Relaxed structures: ZrNiCuAl

In ZrNiCuAl, every Zr atom was replaced by Sc, Nb, Hf or Ta. Each began in the structure of ZrNiCuAl, and the atoms and the lattice relaxed within its symmetry.

ZrNiCuAl (F-43m), relaxed in mBEEF (VASP):
{"group": "F-43m", "cell": {"a": 6.12}, "sites": [["Al", "4b", 0, 0, 0.5], ["Cu", "4d", 0.25, 0.25, 0.75], ["Ni", "4c", 0.25, 0.25, 0.25], ["Zr", "4a", 0, 0, 0]]}

ZrNiCuAl (F-43m), relaxed in SCAN (VASP):
{"group": "F-43m", "cell": {"a": 6.114}, "sites": [["Al", "4b", 0, 0, 0.5], ["Cu", "4c", 0.25, 0.25, 0.25], ["Ni", "4d", 0.25, 0.25, 0.75], ["Zr", "4a", 0, 0, 0]]}

ScNiCuAl (F-43m), relaxed in PBEsol (our DFT code):
{"group": "F-43m", "cell": {"a": 6.057}, "sites": [["Al", "4b", 0, 0, 0.5], ["Cu", "4c", 0.25, 0.25, 0.25], ["Ni", "4d", 0.25, 0.25, 0.75], ["Sc", "4a", 0, 0, 0]]}

ScNiCuAl (F-43m), relaxed in mBEEF (VASP):
{"group": "F-43m", "cell": {"a": 6.092}, "sites": [["Al", "4b", 0, 0, 0.5], ["Cu", "4c", 0.25, 0.25, 0.25], ["Ni", "4d", 0.25, 0.25, 0.75], ["Sc", "4a", 0, 0, 0]]}

ScNiCuAl (F-43m), relaxed in SCAN (VASP):
{"group": "F-43m", "cell": {"a": 6.06}, "sites": [["Al", "4b", 0, 0, 0.5], ["Cu", "4d", 0.25, 0.25, 0.75], ["Ni", "4c", 0.25, 0.25, 0.25], ["Sc", "4a", 0, 0, 0]]}

ScNiCuAl (F-43m), relaxed in HSE06 (our DFT code):
{"group": "F-43m", "cell": {"a": 6.117}, "sites": [["Al", "4b", 0, 0, 0.5], ["Cu", "4d", 0.25, 0.25, 0.75], ["Ni", "4c", 0.25, 0.25, 0.25], ["Sc", "4a", 0, 0, 0]]}

NbNiCuAl (F-43m), relaxed in mBEEF (VASP):
{"group": "F-43m", "cell": {"a": 5.974}, "sites": [["Al", "4b", 0, 0, 0.5], ["Cu", "4c", 0.25, 0.25, 0.25], ["Nb", "4a", 0, 0, 0], ["Ni", "4d", 0.25, 0.25, 0.75]]}

NbNiCuAl (F-43m), relaxed in SCAN (VASP):
{"group": "F-43m", "cell": {"a": 5.989}, "sites": [["Al", "4b", 0, 0, 0.5], ["Cu", "4d", 0.25, 0.25, 0.75], ["Nb", "4a", 0, 0, 0], ["Ni", "4c", 0.25, 0.25, 0.25]]}

NbNiCuAl (F-43m), relaxed in HSE06 (our DFT code):
{"group": "F-43m", "cell": {"a": 6.005}, "sites": [["Al", "4b", 0, 0, 0.5], ["Cu", "4c", 0.25, 0.25, 0.25], ["Nb", "4a", 0, 0, 0], ["Ni", "4d", 0.25, 0.25, 0.75]]}

HfNiCuAl (F-43m), relaxed in mBEEF (VASP):
{"group": "F-43m", "cell": {"a": 6.06}, "sites": [["Al", "4b", 0, 0, 0.5], ["Cu", "4d", 0.25, 0.25, 0.75], ["Hf", "4a", 0, 0, 0], ["Ni", "4c", 0.25, 0.25, 0.25]]}

HfNiCuAl (F-43m), relaxed in SCAN (VASP):
{"group": "F-43m", "cell": {"a": 6.052}, "sites": [["Al", "4b", 0, 0, 0.5], ["Cu", "4c", 0.25, 0.25, 0.25], ["Hf", "4a", 0, 0, 0], ["Ni", "4d", 0.25, 0.25, 0.75]]}

HfNiCuAl (F-43m), relaxed in HSE06 (our DFT code):
{"group": "F-43m", "cell": {"a": 6.121}, "sites": [["Al", "4b", 0, 0, 0.5], ["Cu", "4c", 0.25, 0.25, 0.25], ["Hf", "4a", 0, 0, 0], ["Ni", "4d", 0.25, 0.25, 0.75]]}

TaNiCuAl (F-43m), relaxed in LDA (VASP):
{"group": "F-43m", "cell": {"a": 5.928}, "sites": [["Al", "4b", 0, 0, 0.5], ["Cu", "4c", 0.25, 0.25, 0.25], ["Ni", "4d", 0.25, 0.25, 0.75], ["Ta", "4a", 0, 0, 0]]}

TaNiCuAl (F-43m), relaxed in HSE06 (our DFT code):
{"group": "F-43m", "cell": {"a": 5.999}, "sites": [["Al", "4b", 0, 0, 0.5], ["Cu", "4d", 0.25, 0.25, 0.75], ["Ni", "4c", 0.25, 0.25, 0.25], ["Ta", "4a", 0, 0, 0]]}

TaNiCuAl (F-43m), relaxed in WC (SIESTA):
{"group": "F-43m", "cell": {"a": 5.982}, "sites": [["Al", "4b", 0, 0, 0.5], ["Cu", "4d", 0.25, 0.25, 0.75], ["Ni", "4c", 0.25, 0.25, 0.25], ["Ta", "4a", 0, 0, 0]]}

NbNiCuAl (F-43m), held on the lattice of ZrNiCuAl, spin-polarized, relaxed in r2SCAN (our DFT code):
{"group": "F-43m", "cell": {"a": 6.139}, "sites": [["Al", "4b", 0, 0, 0.5], ["Cu", "4d", 0.25, 0.25, 0.75], ["Nb", "4a", 0, 0, 0], ["Ni", "4c", 0.25, 0.25, 0.25]]}

NbNiCuAl (F-43m), held on the lattice of ZrNiCuAl, spin-polarized, relaxed in PBEsol (our DFT code):
{"group": "F-43m", "cell": {"a": 6.11}, "sites": [["Al", "4b", 0, 0, 0.5], ["Cu", "4d", 0.25, 0.25, 0.75], ["Nb", "4a", 0, 0, 0], ["Ni", "4c", 0.25, 0.25, 0.25]]}

NbNiCuAl (F-43m), held on the lattice of ZrNiCuAl, spin-polarized, relaxed in mBEEF (VASP):
{"group": "F-43m", "cell": {"a": 6.12}, "sites": [["Al", "4b", 0, 0, 0.5], ["Cu", "4c", 0.25, 0.25, 0.25], ["Nb", "4a", 0, 0, 0], ["Ni", "4d", 0.25, 0.25, 0.75]]}

NbNiCuAl (F-43m), held on the lattice of ZrNiCuAl, spin-polarized, relaxed in SCAN (VASP):
{"group": "F-43m", "cell": {"a": 6.114}, "sites": [["Al", "4b", 0, 0, 0.5], ["Cu", "4d", 0.25, 0.25, 0.75], ["Nb", "4a", 0, 0, 0], ["Ni", "4c", 0.25, 0.25, 0.25]]}
